Crystal record: MgNi2In (P4/mmm)

The starting structure is a calculated one from the Open Quantum Materials Database.

How was it computed?
Structure relaxed by r2SCAN in a DFT program. Relaxed separately: the hybrid HSE06.

Computing times, on virtual CPUs of a shared AMD EPYC server
Method | k-points | One run
r2SCAN | 8×8×11 | 30 s on 1 CPU
r2SCAN+SOC | 8×8×11 | 45 s on 1 CPU
HSE06 | 7×7×9 | 48 s on 2 CPUs
PBEsol+DMFT (w2dynamics) | 18×14×14 | not given
One run is the wall time to compute the 4-atom cell from scratch, at fixed geometry with those k-points, plus any analysis of its bands, orbitals and charges, which differs between methods. DMFT's k-points and times are for primitive cells, which can have fewer atoms, and one run covers its bands and all the iterations of its loop.

The properties listed below are for a state with no moment on Ni. The plasma energy is the unscreened one, from the bands' slopes on the Fermi surface, which was sampled on a fine grid of its own, and not on the k-mesh. It is not the plasmon's energy, which is shifted by transitions between bands. Among metals that have been measured, Drude fits to optical data mostly come within 10% of such values for simple and noble metals. They are up to about 40% lower for transition metals and their compounds, and lower still for strongly correlated ones. The mean over directions is a root mean square. The resistivity is only the part that phonons cause in a perfect, ordered crystal, by the Boltzmann equation with harmonic phonons and no thermal expansion. In tests, half of 74 compounds measured 1.1 to 2 times r2SCAN's value, or 1.2 to 2.1 times PBEsol's, in part from their defects. A quarter measured more, carbides often several times as much, and a few about a third less than was computed. The mean over directions is the inverse of the mean conductivity, and is near a polycrystal's value. HSE06 tends to make a metal's bands too wide and its moments too large, so a GGA is often nearer to measurement.

Where are the atoms?
{"space_group": "P4/mmm (No. 123)", "abc_angstrom": [4.252, 4.252, 3.18], "angles": [90, 90, 90], "sites": [["Mg", "1a", 0, 0, 0], ["Ni", "2e", 0, 0.5, 0.5], ["In", "1c", 0.5, 0.5, 0]]}

What does the calculation predict?
Formation energy (eV/atom): r2SCAN gives −0.161, HSE06 gives −0.237
Volume per atom (Å³): r2SCAN gives 14.37, HSE06 gives 14.43
Resistivity from phonons at 300 K (mean over directions), in μΩ cm: r2SCAN gives 7.72
Drude plasma energy (mean over directions), in eV: r2SCAN gives 6.10

It has no band gap in r2SCAN, and the states at the Fermi level are mainly Ni d. It has none in HSE06 either. Dynamical mean-field theory (PBEsol+DMFT in w2dynamics; U = 8.5 eV and J = 0.93 eV on Ni d) describes the paramagnet at 600 K. Such results depend on U and J. The paramagnet is a Fermi liquid. It has a mass enhancement of 1.3 and no large unscreened d moment.

What is known of its stability?
At 0 K, r2SCAN finds no imaginary vibration in a supercell of 144 atoms.